Crystal record: LiSmTeSe (R3m)

This crystal was derived from NaSmSe2 (R-3m) by replacing Na by Li, then making a 1 + 1 superlattice of Se and Te (0001) planes.

How was it computed?
VASP relaxed the cell in PBEsol, with PBE PAW potentials (Li_sv, Se, Te, Sm), a 520 eV cutoff, Gaussian smearing of 0.1 eV. That geometry also served for PBEsol+SOC (VASP). A copy was also relaxed with the machine-learned potential PET-OMat-S.

Computing times, on virtual CPUs of a shared Intel Xeon server
Method | k-points | One run
PBEsol (VASP) | 10×10×10 | 87 s on 8 CPUs
PBEsol+SOC (VASP) | 10×10×10 | 13 min on 12 CPUs
r2SCAN (VASP) | 10×10×10 | 4.9 min on 16 CPUs
MVS (VASP) | 10×10×10 | 55 min on 2 CPUs
HSE06 (VASP) | 6×6×6 | 32 min on 16 CPUs
PET-OMat-S | n/a | under 1 s on 1 CPU
One run is the wall time to compute the 4-atom cell from scratch, at fixed geometry with those k-points, plus any analysis of its bands, orbitals and charges, which differs between methods.

PBEsol: Without U the 4f levels lie too near the Fermi level. PBEsol+SOC: Without U the 4f levels lie too near the Fermi level; the spins' axis needn't be the easy one; such a functional's orbital moments tend to be too small, by 30 to 50% in metallic Fe and Co and several times over in CoO; the orbital moments and any gap depend on which of an open shell's states the run finds, which needn't be the lowest. The spins were started parallel, and another order may lie lower. A review of the runs doubts the spin moment per atom and formation energy from r2SCAN (VASP), as the run may have ended in a false, metastable or unconverged electronic or spin state.

Where are the atoms?
The crystal is trigonal, R3m (No. 160, hexagonal axes), with a = 4.237 Å, c = 19.862 Å. Its sites are Li 3a (0, 0, 0.9937); Te 3a (0, 0, 0.7452); Se 3a (0, 0, 0.2525); Sm 3a (0, 0, 0.5086).

What does the calculation predict?
Property | Method and value
Formation energy (eV/atom) | PBEsol gives −1.366, PET-OMat-S gives −1.486
Spin moment per atom (μB) | PBEsol gives 1.26, PBEsol+SOC gives 1.27
Volume per atom (Å³) | PBEsol gives 25.73, PET-OMat-S gives 27.06
Bulk modulus (GPa) | PET-OMat-S gives 35

It has no band gap in PBEsol, and the states at the Fermi level are mainly Sm f.

What is known of its stability?
At 0 K, PET-OMat-S finds no imaginary vibration in a supercell of 16 atoms.